Computed properties of Au3CoSn3 (R-3)

Au3CoSn3 was modelled from Au3AgSn3 (R-3) by replacing Ag by Cu, then replacing Cu by Co.

How was it computed?
Structure relaxed by r2SCAN in our DFT code. Relaxed separately: the hybrid HSE06 (our DFT code).

Computing times, on virtual CPUs of a shared AMD EPYC server
Method | k-points | One run
r2SCAN (our DFT code) | 5×5×5 | 96 s on 2 CPUs
r2SCAN (our DFT code, second run) | 5×5×5 | 52 s on 2 CPUs
HSE06 (our DFT code) | 5×5×5 | 1.8 min on 16 CPUs
One run is the wall time to compute the 14-atom cell from scratch, at fixed geometry with those k-points, plus any analysis of its bands, orbitals and charges, which differs between methods.

An atom moved by 1.3 Å as the cell relaxed, so its bonds may not be those that it was built with. A machine-learned potential finds that this structure, once disturbed, distorts and gains at least 57 meV per atom. r2SCAN tends to overstate a metal's moments. HSE06 tends to make a metal's bands too wide and its moments too large, so a GGA is often nearer to measurement. The density of states is a broadened average over interpolated bands, and can be 20% or more from the value at the Fermi level itself. The spins were started parallel, and another order may lie lower.

Where are the atoms?
The crystal is trigonal (R-3). Its primitive cell in fractional coordinates:
a, b, c = 7.107, 7.107, 7.107 Å; α, β, γ = 65.61°, 65.61°, 65.61°
Co 0.0684 0.0684 0.0684
Co 0.9316 0.9316 0.9316
Sn 0.6646 0.8149 0.3169
Sn 0.3354 0.1851 0.6831
Sn 0.3169 0.6646 0.8149
Sn 0.6831 0.3354 0.1851
Sn 0.8149 0.3169 0.6646
Sn 0.1851 0.6831 0.3354
Au 0.5396 0.7954 0.9733
Au 0.4604 0.2046 0.0267
Au 0.9733 0.5396 0.7954
Au 0.0267 0.4604 0.2046
Au 0.7954 0.9733 0.5396
Au 0.2046 0.0267 0.4604

What is known of its stability?
At 0 K, the machine-learned potential PET-OMat-S finds it unstable against strain. In r2SCAN it is unstable against its elements.

What does the calculation predict?
Property | r2SCAN | HSE06
Formation energy (eV/atom) | 0.115 | −0.007
Spin moment per atom (μB) | 0.22 | 0.27
Volume per atom (Å³) | 20.34 | 20.83
Density of states within 0.4 eV of E_F (states/eV per atom) | 0.42 | 0.33

It has no band gap in r2SCAN, and the states at the Fermi level are mainly Sn p and Co d. It has none in HSE06 either. Rev-vdW-DF2 in the program VASP disagrees on the density of states within 0.4 eV of E_F, giving 0.56 states/eV per atom. Local-orbital PBEsol in the program SIESTA disagrees on the density of states within 0.4 eV of E_F, giving 0.55 states/eV per atom.